Relaxed structures: Mo2WSe6

Hydrostatic pressure was applied to Mo2WSe6. The atoms and the lattice relaxed at each pressure.

Mo2WSe6 (Cm), relaxed in HSE06+D3 (VASP):
{"group": "Cm", "cell": {"a": 5.657, "b": 9.797, "c": 6.823, "beta": 106.05}, "sites": [["Mo", "4b", 0.5, 0.1667, 0], ["Se", "2a", 0.0823, 0.5, 0.7476], ["Se", "2a", 0.2506, 0.5, 0.2523], ["Se", "4b", 0.0826, 0.1667, 0.7476], ["Se", "4b", 0.2509, 0.1668, 0.2523], ["W", "2a", 0, 0, 0]]}

Mo2WSe6 (Cm), relaxed in rVV10 (our DFT code):
{"group": "Cm", "cell": {"a": 5.82, "b": 10.08, "c": 6.826, "beta": 106.51}, "sites": [["Mo", "4b", 0, 0.3333, 0], ["Se", "2a", 0.2471, 0, 0.7423], ["Se", "2a", 0.419, 0, 0.2578], ["Se", "4b", 0.2476, 0.3335, 0.7423], ["Se", "4b", 0.4194, 0.3335, 0.2578], ["W", "2a", 0.4999, 0.5, 0.9999]]}

Mo2WSe6 (Cm), relaxed in r2SCAN+D3(BJ) (our DFT code):
{"group": "Cm", "cell": {"a": 5.722, "b": 9.911, "c": 6.781, "beta": 106.34}, "sites": [["Mo", "4b", 0.5, 0.1667, 0], ["Se", "2a", 0.0822, 0.5, 0.7454], ["Se", "2a", 0.2519, 0.5, 0.2545], ["Se", "4b", 0.0816, 0.1665, 0.7454], ["Se", "4b", 0.2513, 0.1665, 0.2544], ["W", "2a", 0, 0, 0.0001]]}

Mo2WSe6 (Cm), at 0.5 GPa, relaxed in HSE06+D3 (VASP):
{"group": "Cm", "cell": {"a": 5.648, "b": 9.782, "c": 6.74, "beta": 106.22}, "sites": [["Mo", "4b", 0.5, 0.1667, 0], ["Se", "2a", 0.0812, 0.5, 0.7442], ["Se", "2a", 0.2517, 0.5, 0.2557], ["Se", "4b", 0.0815, 0.1668, 0.7442], ["Se", "4b", 0.252, 0.1668, 0.2557], ["W", "2a", 0, 0, 0.0001]]}

Mo2WSe6 (Cm), at 0.5 GPa, relaxed in rVV10 (our DFT code):
{"group": "Cm", "cell": {"a": 5.81, "b": 10.063, "c": 6.775, "beta": 106.61}, "sites": [["Mo", "4b", 0, 0.3333, 0], ["Se", "2a", 0.0803, 0.5, 0.7401], ["Se", "2a", 0.2535, 0.5, 0.2598], ["Se", "4b", 0.0799, 0.1665, 0.74], ["Se", "4b", 0.2531, 0.1665, 0.2598], ["W", "2a", 0.0001, 0, 0.0001]]}

Mo2WSe6 (Cm), at 0.5 GPa, relaxed in r2SCAN+D3(BJ) (our DFT code):
{"group": "Cm", "cell": {"a": 5.714, "b": 9.897, "c": 6.723, "beta": 106.46}, "sites": [["Mo", "4b", 0, 0.3333, 0], ["Se", "2a", 0.2474, 0, 0.7432], ["Se", "2a", 0.4186, 0, 0.2569], ["Se", "4b", 0.2479, 0.3335, 0.7432], ["Se", "4b", 0.4192, 0.3335, 0.257], ["W", "2a", 0.5, 0.5, 0.9999]]}

Mo2WSe6 (Cm), at 1 GPa, relaxed in HSE06+D3 (VASP):
{"group": "Cm", "cell": {"a": 5.64, "b": 9.768, "c": 6.681, "beta": 106.34}, "sites": [["Mo", "4b", 0, 0.3333, 0], ["Se", "2a", 0.2475, 0, 0.7418], ["Se", "2a", 0.4196, 0, 0.2583], ["Se", "4b", 0.2472, 0.3332, 0.7419], ["Se", "4b", 0.4193, 0.3332, 0.2583], ["W", "2a", 0.5, 0.5, 0.9999]]}

Mo2WSe6 (Cm), at 1 GPa, relaxed in rVV10 (our DFT code):
{"group": "Cm", "cell": {"a": 5.801, "b": 10.047, "c": 6.732, "beta": 106.69}, "sites": [["Mo", "4b", 0.5, 0.1667, 0], ["Se", "2a", 0.2459, 0, 0.7384], ["Se", "2a", 0.4204, 0, 0.2618], ["Se", "4b", 0.2462, 0.3335, 0.7384], ["Se", "4b", 0.4207, 0.3335, 0.2618], ["W", "2a", 0.4999, 0.5, 0.9999]]}

Mo2WSe6 (Cm), at 1 GPa, relaxed in r2SCAN+D3(BJ) (our DFT code):
{"group": "Cm", "cell": {"a": 5.706, "b": 9.883, "c": 6.676, "beta": 106.55}, "sites": [["Mo", "4b", 0, 0.3333, 0], ["Se", "2a", 0.2467, 0, 0.7412], ["Se", "2a", 0.4193, 0, 0.2589], ["Se", "4b", 0.2472, 0.3335, 0.7412], ["Se", "4b", 0.4198, 0.3335, 0.2589], ["W", "2a", 0.4999, 0.5, 0.9999]]}

Mo2WSe6 (Cm), at 1.5 GPa, relaxed in HSE06+D3 (VASP):
{"group": "Cm", "cell": {"a": 5.632, "b": 9.755, "c": 6.63, "beta": 106.44}, "sites": [["Mo", "4b", 0, 0.3333, 0], ["Se", "2a", 0.2469, 0, 0.7397], ["Se", "2a", 0.4204, 0, 0.2604], ["Se", "4b", 0.2465, 0.3332, 0.7397], ["Se", "4b", 0.42, 0.3332, 0.2605], ["W", "2a", 0.5, 0.5, 0.9999]]}

Mo2WSe6 (Cm), at 1.5 GPa, relaxed in rVV10 (our DFT code):
{"group": "Cm", "cell": {"a": 5.791, "b": 10.031, "c": 6.693, "beta": 106.76}, "sites": [["Mo", "4b", 0, 0.3333, 0.0001], ["Se", "2a", 0.0791, 0.5, 0.7366], ["Se", "2a", 0.2546, 0.5, 0.2632], ["Se", "4b", 0.0788, 0.1666, 0.7366], ["Se", "4b", 0.2543, 0.1666, 0.2632], ["W", "2a", 0.0001, 0, 0.0002]]}

Mo2WSe6 (Cm), at 1.5 GPa, relaxed in r2SCAN+D3(BJ) (our DFT code):
{"group": "Cm", "cell": {"a": 5.698, "b": 9.868, "c": 6.635, "beta": 106.63}, "sites": [["Mo", "4b", 0.5, 0.1667, 0], ["Se", "2a", 0.2462, 0, 0.7395], ["Se", "2a", 0.4199, 0, 0.2606], ["Se", "4b", 0.2467, 0.3335, 0.7395], ["Se", "4b", 0.4204, 0.3335, 0.2607], ["W", "2a", 0.4999, 0.5, 0.9999]]}
